Relaxed structures: Sc2In2GaN5

One point defect at a time was put into Sc2In2GaN5: N vacancy (site 2 of 5); O interstitial. The perfect cell has 30 atoms. Its lattice was held, and the atoms relaxed.

A neutral N vacancy (site 2 of 5) in Sc2In2GaN5 (R3m), 30-atom cell, relaxed in LDA (Quantum ESPRESSO):
29
Lattice="4.7569 -2.7464 0 4.7569 2.7464 0 -1.5856 0.9155 12.691" pbc="T T T"
In 6.342 0 0.044
In 3.172 0 0.067
In 4.757 2.746 0.067
N 3.172 -1.83 1.373
N 1.586 0.914 1.373
N 4.756 0.916 1.372
Sc 1.589 -0.915 2.634
Sc 4.758 -0.918 2.634
Sc 3.167 1.833 2.635
N 3.179 0.005 3.855
N 6.335 0.005 3.854
N 4.757 2.737 3.855
Ga 3.172 -1.831 5.029
Ga 1.585 0.915 5.029
Ga 4.757 0.916 4.99
N 4.757 -0.954 6.168
N 1.619 -0.896 6.168
N 3.136 1.851 6.17
In 3.219 0.027 7.56
In 6.294 0.028 7.562
In 4.757 2.692 7.56
N 3.172 -1.832 8.923
N 1.587 0.915 8.923
Sc 4.756 -1.015 10.178
Sc 1.672 -0.865 10.178
Sc 3.084 1.881 10.178
N 3.187 0.008 11.346
N 6.327 0.009 11.346
N 4.757 2.729 11.346

A neutral O interstitial in Sc2In2GaN5 (R3m), 30-atom cell, relaxed in LDA (Quantum ESPRESSO):
31
Lattice="4.7569 -2.7464 0 4.7569 2.7464 0 -1.5856 0.9155 12.691" pbc="T T T"
In 6.345 -0.051 0.019
In 3.172 -0.048 0.04
In 4.757 2.693 0.019
N 7.929 0.872 1.323
N 1.609 0.853 1.409
N 4.736 0.853 1.413
Sc 4.832 -0.986 2.574
Sc 6.272 1.761 2.578
Sc 3.175 1.901 2.58
O 3.175 -0.88 3.818
N 6.256 -0.093 3.868
N 4.841 2.652 3.862
N 3.165 0.483 4.161
Ga 1.437 0.913 5.039
Ga 4.89 0.917 5.046
Ga 7.916 0.649 5.252
N 4.756 -0.985 6.224
N 6.347 1.758 6.223
N 3.18 1.873 6.43
In 3.171 -0.036 7.555
In 6.32 -0.036 7.654
In 4.781 2.712 7.656
N 1.592 0.862 8.963
N 4.752 0.864 8.964
N 7.927 0.903 8.99
Sc 4.748 -0.958 10.173
Sc 3.17 1.789 10.161
Sc 6.353 1.789 10.175
N 6.345 -0.053 11.388
N 3.178 -0.038 11.4
N 4.75 2.701 11.393
